Relaxed structures: WMoS4

In WMoS4, one S atom in 24 (site 1 of 4) was replaced by P, As or Se. All runs used one cell of 36 atoms, in which the atoms and the lattice relaxed.

WMoS4 (Cm), relaxed in r2SCAN+D3(BJ):
{"group": "Cm", "cell": {"a": 12.472, "b": 3.171, "c": 5.493, "beta": 98.45}, "sites": [["Mo", "2a", 0.0003, 0, 0.999], ["S", "2a", 0.1263, 0, 0.376], ["S", "2a", 0.1265, 0.5, 0.875], ["S", "2a", 0.3741, 0, 0.7908], ["S", "2a", 0.3744, 0.5, 0.2919], ["W", "2a", 0.0004, 0.5, 0.5013]]}

WMoS4 (Cm), relaxed in rVV10:
{"group": "Cm", "cell": {"a": 12.529, "b": 3.218, "c": 5.575, "beta": 98.54}, "sites": [["Mo", "2a", 0.0003, 0, 0.999], ["S", "2a", 0.1276, 0, 0.3764], ["S", "2a", 0.1278, 0.5, 0.8755], ["S", "2a", 0.3728, 0, 0.7904], ["S", "2a", 0.3731, 0.5, 0.2914], ["W", "2a", 0.0004, 0.5, 0.5014]]}

WMoS4 (Cm), relaxed in r2SCAN+D3(BJ)-ATM:
{"group": "Cm", "cell": {"a": 12.618, "b": 3.175, "c": 5.5, "beta": 98.36}, "sites": [["Mo", "2a", 0.0003, 0, 0.999], ["S", "2a", 0.1248, 0, 0.3755], ["S", "2a", 0.125, 0.5, 0.8744], ["S", "2a", 0.3756, 0, 0.7913], ["S", "2a", 0.3759, 0.5, 0.2925], ["W", "2a", 0.0004, 0.5, 0.5013]]}

P substituting for S (site 1 of 4) in WMoS4 (Cm), 1 in 24, relaxed in r2SCAN+D3(BJ):
36
Lattice="4.7731 5.3193 -5.4335 4.7731 -5.3193 5.4335 -4.7731 -6.9675 -5.4628" pbc="T T T"
W 1.591 -1.226 -8.176
S 0.001 -2.623 -7.037
S 3.181 -2.623 -7.037
Mo -1.592 -6.953 -5.462
Mo 0.007 -0.824 -5.437
Mo 3.175 -0.824 -5.437
S -3.182 -5.288 -4.784
S 0.008 -5.296 -4.787
S 3.174 -5.296 -4.787
S 1.591 0.849 -4.768
S 4.764 0.845 -4.773
S 1.591 -2.216 -4.297
S 4.773 -2.217 -4.308
W 0.006 -6.556 -2.74
W 3.176 -6.556 -2.74
W 1.591 -0.403 -2.729
W 4.77 -0.404 -2.734
S -1.592 -4.888 -2.052
S 1.591 -4.887 -2.062
S 4.774 -4.888 -2.052
S 3.179 1.264 -2.052
S 6.364 1.258 -2.056
P 1.591 -7.985 -1.593
S 0 -1.795 -1.589
S 3.182 -1.795 -1.589
S 6.364 -1.797 -1.599
Mo 0.001 -12.272 -0.029
Mo 1.591 -6.143 -0.014
Mo 6.364 0.004 -0.005
S 3.191 -4.474 0.661
S 3.182 -7.536 1.125
S 1.591 -1.381 1.14
S 4.773 -1.386 1.139
S 7.955 -1.386 1.139
W 3.185 -5.724 2.699
S 4.776 -4.055 3.382

P substituting for S (site 1 of 4) in WMoS4 (Cm), 1 in 24, relaxed in rVV10:
36
Lattice="4.8438 5.3572 -5.5089 4.8438 -5.3572 5.5089 -4.8438 -7.028 -5.5492" pbc="T T T"
W 1.615 -1.242 -8.297
S 0.002 -2.66 -7.141
S 3.228 -2.66 -7.141
Mo -1.616 -7.013 -5.548
Mo 0.008 -0.835 -5.518
Mo 3.221 -0.835 -5.518
S -3.229 -5.325 -4.86
S 0.008 -5.332 -4.864
S 3.221 -5.332 -4.864
S 1.615 0.863 -4.838
S 4.835 0.858 -4.843
S 1.615 -2.249 -4.362
S 4.843 -2.248 -4.374
W 0.007 -6.611 -2.786
W 3.222 -6.611 -2.786
W 1.615 -0.409 -2.77
W 4.841 -0.41 -2.776
S -1.616 -4.918 -2.088
S 1.615 -4.915 -2.098
S 4.845 -4.918 -2.088
S 3.227 1.283 -2.081
S 6.458 1.277 -2.086
P 1.615 -8.061 -1.622
S 0 -1.823 -1.612
S 3.23 -1.823 -1.612
S 6.458 -1.825 -1.623
Mo 0.001 -12.371 -0.039
Mo 1.615 -6.192 -0.02
Mo 6.458 0.003 -0.005
S 3.238 -4.499 0.666
S 3.23 -7.606 1.135
S 1.615 -1.402 1.157
S 4.844 -1.406 1.156
S 8.073 -1.406 1.156
W 3.232 -5.767 2.733
S 4.846 -4.074 3.427

As substituting for S (site 1 of 4) in WMoS4 (Cm), 1 in 24, relaxed in r2SCAN+D3(BJ):
36
Lattice="4.7784 5.335 -5.4421 4.7784 -5.335 5.4421 -4.7784 -6.9831 -5.4667" pbc="T T T"
W 1.593 -1.22 -8.184
S 0.005 -2.617 -7.047
S 3.18 -2.617 -7.047
Mo -1.595 -6.963 -5.469
Mo 1.593 -6.974 -5.472
Mo 0.007 -0.819 -5.444
Mo 3.178 -0.819 -5.444
S -3.186 -5.302 -4.783
S 0.006 -5.305 -4.794
S 3.18 -5.305 -4.794
S 4.769 0.849 -4.775
S 1.593 0.853 -4.773
S 1.593 -2.211 -4.304
S 4.776 -2.212 -4.311
W -0.01 -6.566 -2.751
W 3.195 -6.566 -2.751
W 1.593 -0.399 -2.733
W 4.776 -0.403 -2.737
S -1.596 -4.897 -2.052
S 1.593 -4.926 -2.057
S 4.781 -4.897 -2.052
S 3.186 1.264 -2.057
S 6.371 1.26 -2.058
As 1.593 -8.135 -1.572
S 0.001 -1.792 -1.592
S 3.184 -1.792 -1.592
S 6.371 -1.793 -1.599
Mo 0.003 -12.299 -0.027
Mo 1.593 -6.153 0.006
S 3.195 -4.486 0.667
S 3.188 -7.547 1.131
S 1.593 -1.374 1.14
S 4.775 -1.379 1.135
S 7.967 -1.379 1.135
W 3.188 -5.738 2.705
S 4.778 -4.071 3.385

As substituting for S (site 1 of 4) in WMoS4 (Cm), 1 in 24, relaxed in rVV10:
36
Lattice="4.8498 5.3729 -5.5164 4.8498 -5.3729 5.5164 -4.8498 -7.0471 -5.5553" pbc="T T T"
W 1.617 -1.238 -8.306
S 0.005 -2.655 -7.151
S 3.228 -2.655 -7.151
Mo -1.619 -7.028 -5.558
Mo 1.617 -7.038 -5.562
Mo 0.008 -0.83 -5.525
Mo 3.225 -0.83 -5.525
S -3.233 -5.343 -4.862
S 0.006 -5.344 -4.874
S 3.227 -5.344 -4.874
S 1.617 0.866 -4.843
S 4.84 0.862 -4.845
S 1.617 -2.245 -4.369
S 4.847 -2.244 -4.377
W -0.01 -6.622 -2.8
W 3.243 -6.622 -2.8
W 1.617 -0.407 -2.775
W 4.848 -0.41 -2.778
S 1.617 -4.958 -2.095
S -1.62 -4.927 -2.089
S 4.853 -4.927 -2.089
S 3.234 1.28 -2.088
S 6.466 1.279 -2.09
As 1.617 -8.225 -1.601
S 0.001 -1.82 -1.615
S 3.232 -1.82 -1.615
S 6.466 -1.821 -1.623
Mo 0.003 -12.401 -0.041
Mo 1.617 -6.201 -0.001
S 3.243 -4.511 0.671
S 3.236 -7.617 1.14
S 1.617 -1.395 1.159
S 4.847 -1.399 1.152
S 8.086 -1.399 1.152
W 3.235 -5.783 2.738
S 4.849 -4.092 3.429

Se substituting for S (site 1 of 4) in WMoS4 (Cm), 1 in 24, relaxed in r2SCAN+D3(BJ):
36
Lattice="4.7648 5.4416 -5.4522 4.7648 -5.4416 5.4522 -4.7648 -7.0747 -5.4298" pbc="T T T"
W 1.588 -1.212 -8.168
S 0.012 -2.616 -7.028
S 3.165 -2.616 -7.028
Mo -1.59 -7.06 -5.43
Mo 1.588 -7.064 -5.427
Mo 3.176 -0.807 -5.435
S 0 -5.389 -4.754
S 3.176 -5.389 -4.754
S 1.588 0.868 -4.765
S 4.765 0.866 -4.762
S -3.177 -5.388 -4.748
S 1.588 -2.209 -4.299
S 4.757 -2.211 -4.289
W -0.017 -6.665 -2.727
W 3.194 -6.665 -2.727
W 1.588 -0.397 -2.73
W 4.764 -0.399 -2.726
S 3.18 1.272 -2.053
S -1.588 -4.984 -2.035
S 1.588 -5.021 -2.031
S 4.764 -4.984 -2.035
S 6.353 1.273 -2.049
S 0.003 -1.797 -1.587
S 3.173 -1.797 -1.587
S 6.353 -1.799 -1.586
Se 1.588 -8.216 -1.55
Mo 0.002 -12.502 0.023
Mo 1.588 -6.255 0.037
Mo 4.766 -6.249 0.017
S 3.176 -4.576 0.691
S 1.588 -1.388 1.137
S 4.757 -1.394 1.126
S 7.949 -1.394 1.126
S 3.184 -7.653 1.163
W 3.177 -5.841 2.726
S 4.762 -4.169 3.399

Se substituting for S (site 1 of 4) in WMoS4 (Cm), 1 in 24, relaxed in rVV10:
36
Lattice="4.8356 5.4596 -5.5241 4.8356 -5.4596 5.5241 -4.8356 -7.1166 -5.5199" pbc="T T T"
W 1.612 -1.229 -8.289
S 0.012 -2.653 -7.133
S 3.212 -2.653 -7.133
Mo -1.614 -7.102 -5.519
Mo 1.612 -7.106 -5.517
Mo 3.223 -0.818 -5.515
S -3.224 -5.407 -4.828
S 0 -5.406 -4.835
S 3.224 -5.406 -4.835
S 1.612 0.881 -4.836
S 4.836 0.879 -4.832
S 1.612 -2.242 -4.364
S 4.828 -2.243 -4.354
W -0.018 -6.699 -2.778
W 3.242 -6.699 -2.778
W 1.612 -0.404 -2.771
W 4.836 -0.406 -2.767
S -1.612 -4.993 -2.074
S 1.612 -5.032 -2.07
S 4.836 -4.993 -2.074
S 3.227 1.29 -2.084
S 6.448 1.292 -2.079
Se 1.612 -8.282 -1.581
S 0.003 -1.825 -1.611
S 3.221 -1.825 -1.611
S 6.448 -1.826 -1.609
Mo 0.002 -12.562 0.005
Mo 1.612 -6.283 0.029
Mo 4.837 -6.278 0.009
S 3.224 -4.58 0.692
S 4.828 -1.414 1.142
S 8.067 -1.414 1.142
S 3.232 -7.703 1.17
S 1.612 -1.409 1.155
W 3.224 -5.865 2.757
S 4.832 -4.169 3.44

Se substituting for S (site 1 of 4) in WMoS4 (Cm), 1 in 24, relaxed in r2SCAN+D3(BJ)-ATM:
36
Lattice="4.7704 5.5143 -5.4686 4.7704 -5.5143 5.4686 -4.7704 -7.1491 -5.4262" pbc="T T T"
W 1.59 -1.213 -8.178
S 0.012 -2.617 -7.037
S 3.168 -2.617 -7.037
Mo -1.592 -7.134 -5.426
Mo 1.59 -7.139 -5.423
Mo 3.179 -0.808 -5.441
S 1.59 0.868 -4.771
S 4.771 0.865 -4.767
S -3.18 -5.461 -4.744
S 0 -5.463 -4.748
S 3.18 -5.463 -4.748
S 1.59 -2.209 -4.304
S 4.762 -2.212 -4.294
W -0.017 -6.74 -2.72
W 3.197 -6.74 -2.72
W 1.59 -0.396 -2.734
W 4.77 -0.399 -2.729
S 3.183 1.274 -2.055
S 6.36 1.274 -2.051
S -1.589 -5.058 -2.027
S 1.59 -5.096 -2.023
S 4.77 -5.058 -2.027
S 0.003 -1.796 -1.59
S 3.177 -1.796 -1.59
S 6.36 -1.799 -1.589
Se 1.59 -8.293 -1.542
Mo 0.002 -12.648 0.043
Mo 1.59 -6.33 0.048
Mo 4.771 -6.322 0.027
S 3.18 -4.649 0.701
S 1.59 -1.387 1.138
S 4.762 -1.394 1.126
S 7.959 -1.394 1.126
S 3.188 -7.726 1.175
W 3.181 -5.913 2.739
S 4.768 -4.241 3.413
